Orthorhombic Hf3Ti3MoW2Cu3 from first principles

This crystal was built from HfTiMoCu (F-43m) by replacing 66.7% of the Mo by W in an ordered pattern.

The geometry is from r2SCAN (500 eV cutoff) under symmetry constraints. Values from the hybrid HSE06 and PBEsol follow a separate relaxation.

Computing times, on virtual CPUs of a shared AMD EPYC server
Method | k-points | One run
r2SCAN | 7×7×7 | 2.8 min on 2 CPUs
PBEsol | 7×7×7 | 3.2 min on 1 CPU
HSE06 | 7×7×7 | 84 s on 16 CPUs
One run is the wall time to compute the 12-atom cell from scratch, at fixed geometry with those k-points, plus any analysis of its bands, orbitals and charges, which differs between methods.

HSE06 tends to make a metal's bands too wide and its moments too large, so a GGA is often nearer to measurement. The density of states is a broadened average over interpolated bands, and can be 20% or more from the value at the Fermi level itself.

The crystal is orthorhombic (Imm2). Its primitive cell in POSCAR format:
Hf3Ti3MoW2Cu3
1.0
0 3.1902 3.1902
6.3778 0 0
-3.1889 3.1903 -6.3806
Ti Cu W Mo Hf
3 3 2 1 3
Direct
0.0001 0.5007 0.0001
0.3333 0.8324 0.6667
0.6666 0.1672 0.3332
0.5012 0.2517 0.0023
0.8333 0.5822 0.6667
0.1655 0.9161 0.331
0.4998 0.7497 0.9996
0.1668 0.4167 0.3337
0.8333 0.0836 0.6667
0.9992 0.0002 0.9984
0.3333 0.3311 0.6667
0.6674 0.6684 0.3349

Formation energy (eV/atom): r2SCAN gives −0.011, HSE06 gives 0.062, PBEsol gives −0.029
Volume per atom (Å³): r2SCAN gives 16.23, HSE06 gives 16.31, PBEsol gives 15.88
Bulk modulus (GPa): PBEsol gives 167
Density of states within 0.4 eV of E_F (states/eV per atom): r2SCAN gives 0.70, HSE06 gives 0.58, PBEsol gives 0.73
Shear modulus (GPa): PBEsol gives 64
Debye temperature from elasticity (K): PBEsol gives 312

It has no band gap in r2SCAN. It has none in HSE06 either.

At 0 K, r2SCAN finds no imaginary vibration at the zone centre.